Relaxed structures: SnZnTe2

In SnZnTe2, every Zn atom was replaced by Mg or Cd. Each began in the structure of SnZnTe2, and the atoms and the lattice relaxed within its symmetry.

SnZnTe2 (P3m1), relaxed in LDA (GPAW):
{"group": "P3m1", "cell": {"a": 4.211, "c": 16.033}, "sites": [["Sn", "1a", 0, 0, 0.5604], ["Sn", "1b", "1/3", "2/3", 0.9397], ["Te", "1b", "1/3", "2/3", 0.3496], ["Te", "1b", "1/3", "2/3", 0.659], ["Te", "1c", "2/3", "1/3", 0.1502], ["Te", "1c", "2/3", "1/3", 0.8408], ["Zn", "1a", 0, 0, 0.394], ["Zn", "1b", "1/3", "2/3", 0.1064]]}

SnMgTe2 (P3m1), relaxed in r2SCAN+rVV10 (our DFT code):
{"group": "P3m1", "cell": {"a": 4.397, "c": 16.455}, "sites": [["Mg", "1a", 0, 0, 0.3947], ["Mg", "1b", "1/3", "2/3", 0.1625], ["Sn", "1a", 0, 0, 0.5736], ["Sn", "1b", "1/3", "2/3", 0.9322], ["Te", "1b", "1/3", "2/3", 0.3378], ["Te", "1b", "1/3", "2/3", 0.6642], ["Te", "1c", "2/3", "1/3", 0.1014], ["Te", "1c", "2/3", "1/3", 0.8337]]}

SnMgTe2 (P3m1), relaxed in rVV10 (our DFT code):
{"group": "P3m1", "cell": {"a": 4.466, "c": 16.558}, "sites": [["Mg", "1a", 0, 0, 0.3942], ["Mg", "1b", "1/3", "2/3", 0.1623], ["Sn", "1a", 0, 0, 0.5737], ["Sn", "1b", "1/3", "2/3", 0.9321], ["Te", "1b", "1/3", "2/3", 0.3382], ["Te", "1b", "1/3", "2/3", 0.6658], ["Te", "1c", "2/3", "1/3", 0.1015], ["Te", "1c", "2/3", "1/3", 0.8322]]}

SnMgTe2 (P3m1), relaxed in LDA (GPAW):
{"group": "P3m1", "cell": {"a": 4.323, "c": 15.979}, "sites": [["Mg", "1a", 0, 0, 0.3985], ["Mg", "1b", "1/3", "2/3", 0.1603], ["Sn", "1a", 0, 0, 0.5783], ["Sn", "1b", "1/3", "2/3", 0.9326], ["Te", "1b", "1/3", "2/3", 0.336], ["Te", "1b", "1/3", "2/3", 0.6718], ["Te", "1c", "2/3", "1/3", 0.0923], ["Te", "1c", "2/3", "1/3", 0.8302]]}

SnCdTe2 (P3m1), relaxed in r2SCAN+rVV10 (our DFT code):
{"group": "P3m1", "cell": {"a": 4.483, "c": 16.905}, "sites": [["Cd", "1a", 0, 0, 0.3966], ["Cd", "1b", "1/3", "2/3", 0.1036], ["Sn", "1a", 0, 0, 0.5693], ["Sn", "1b", "1/3", "2/3", 0.9307], ["Te", "1b", "1/3", "2/3", 0.3465], ["Te", "1b", "1/3", "2/3", 0.6566], ["Te", "1c", "2/3", "1/3", 0.1536], ["Te", "1c", "2/3", "1/3", 0.8431]]}

SnCdTe2 (P3m1), relaxed in rVV10 (our DFT code):
{"group": "P3m1", "cell": {"a": 4.565, "c": 16.857}, "sites": [["Cd", "1a", 0, 0, 0.3963], ["Cd", "1b", "1/3", "2/3", 0.1038], ["Sn", "1a", 0, 0, 0.5729], ["Sn", "1b", "1/3", "2/3", 0.9272], ["Te", "1b", "1/3", "2/3", 0.3442], ["Te", "1b", "1/3", "2/3", 0.6618], ["Te", "1c", "2/3", "1/3", 0.1559], ["Te", "1c", "2/3", "1/3", 0.8379]]}

SnCdTe2 (P3m1), relaxed in LDA (GPAW):
{"group": "P3m1", "cell": {"a": 4.41, "c": 16.12}, "sites": [["Cd", "1a", 0, 0, 0.3975], ["Cd", "1b", "1/3", "2/3", 0.1026], ["Sn", "1a", 0, 0, 0.5726], ["Sn", "1b", "1/3", "2/3", 0.9275], ["Te", "1b", "1/3", "2/3", 0.3441], ["Te", "1b", "1/3", "2/3", 0.664], ["Te", "1c", "2/3", "1/3", 0.1559], ["Te", "1c", "2/3", "1/3", 0.8358]]}

SnCdTe2 (P3m1), held on the lattice of SnZnTe2, relaxed in r2SCAN+rVV10 (our DFT code):
{"group": "P3m1", "cell": {"a": 4.277, "c": 16.773}, "sites": [["Cd", "1a", 0, 0, 0.4029], ["Cd", "1b", "1/3", "2/3", 0.097], ["Sn", "1a", 0, 0, 0.5704], ["Sn", "1b", "1/3", "2/3", 0.9295], ["Te", "1b", "1/3", "2/3", 0.3383], ["Te", "1b", "1/3", "2/3", 0.663], ["Te", "1c", "2/3", "1/3", 0.1624], ["Te", "1c", "2/3", "1/3", 0.8365]]}

SnCdTe2 (P3m1), held on the lattice of SnZnTe2, relaxed in rVV10 (our DFT code):
{"group": "P3m1", "cell": {"a": 4.363, "c": 16.747}, "sites": [["Cd", "1a", 0, 0, 0.4018], ["Cd", "1b", "1/3", "2/3", 0.0981], ["Sn", "1a", 0, 0, 0.5726], ["Sn", "1b", "1/3", "2/3", 0.9274], ["Te", "1b", "1/3", "2/3", 0.3368], ["Te", "1b", "1/3", "2/3", 0.666], ["Te", "1c", "2/3", "1/3", 0.1641], ["Te", "1c", "2/3", "1/3", 0.8333]]}

SnCdTe2 (P3m1), held on the lattice of SnZnTe2, relaxed in LDA (GPAW):
{"group": "P3m1", "cell": {"a": 4.211, "c": 16.036}, "sites": [["Cd", "1a", 0, 0, 0.4027], ["Cd", "1b", "1/3", "2/3", 0.0972], ["Sn", "1a", 0, 0, 0.5723], ["Sn", "1b", "1/3", "2/3", 0.9276], ["Te", "1b", "1/3", "2/3", 0.3349], ["Te", "1b", "1/3", "2/3", 0.6682], ["Te", "1c", "2/3", "1/3", 0.1661], ["Te", "1c", "2/3", "1/3", 0.831]]}
